MgLaCo2P2 (P-3m1)

MgLaCo2P2 was built from MgLaNi2P2 (P-3m1) by replacing Ni by Co.

How was it computed?
PBEsol: plane-wave DFT, gave the structure
HSE06: hybrid DFT, relaxed for itself
PET-OMat-S: machine-learned potential, relaxed for itself
r2SCAN: meta-GGA DFT, relaxed for itself

Computing times, on virtual CPUs of a shared AMD EPYC server
Method | k-points | One run
PBEsol | 11×11×6 | 26 s on 1 CPU
r2SCAN | 11×11×6 | 29 s on 1 CPU
HSE06 | 9×9×5 | 43 s on 4 CPUs
HSEsol | 9×9×5 | 35 s on 4 CPUs
PET-OMat-S | n/a | under 1 s on 1 CPU
PBEsol+DMFT (w2dynamics) | 14×14×8 | not given
One run is the wall time to compute the 6-atom cell from scratch, at fixed geometry with those k-points, plus any analysis of its bands, orbitals and charges, which differs between methods. DMFT's k-points and times are for primitive cells, which can have fewer atoms, and one run covers its bands and all the iterations of its loop.

The properties listed below are for a state with no moment on Co. The formation energy's elemental references include orthorhombic P. HSE06 tends to make a metal's bands too wide and its moments too large, so a GGA is often nearer to measurement. The density of states is a broadened average over interpolated bands, and can be 20% or more from the value at the Fermi level itself.

Where are the atoms?
Trigonal, P-3m1 (No. 164), with a = 3.973 Å, c = 6.708 Å
Mg 1b (0, 0, 1/2)
P 2d (2/3, 1/3, 0.290)
Co 2d (1/3, 2/3, 0.373)
La 1a (0, 0, 0)

What does the calculation predict?
Property | PBEsol | HSE06 | PET-OMat-S | r2SCAN
Formation energy (eV/atom) | −0.837 | −0.635 | −0.785 | −0.760
Volume per atom (Å³) | 15.28 | 15.40 | 15.84 | 15.63
Bulk modulus (GPa) | 129 | 128 | 112 | 125
Density of states at E_F (states/eV per atom) | 0.59 | 0.43 | n/a | 0.55
Shear modulus (GPa) | 76 | 73 | 64 | 73
Debye temperature from elasticity (K) | 466 | 457 | 429 | 460
Highest phonon at Γ (cm⁻¹) | 406 | 410 | 384 | 401

It has no band gap in PBEsol. It has none in HSE06 or HSEsol either. Dynamical mean-field theory (PBEsol+DMFT in w2dynamics; U = 7.3 eV and J = 0.88 eV on Co d; a static U of 2 eV on P p; no 4f states) describes the paramagnet at 600 K. Such results depend on U and J, and some true Mott insulators stay metals. The paramagnet is a Fermi liquid. It has a mass enhancement of 1.3 and no large unscreened d moment.

What is known of its stability?
At 0 K, PBEsol finds no imaginary vibration at the zone centre.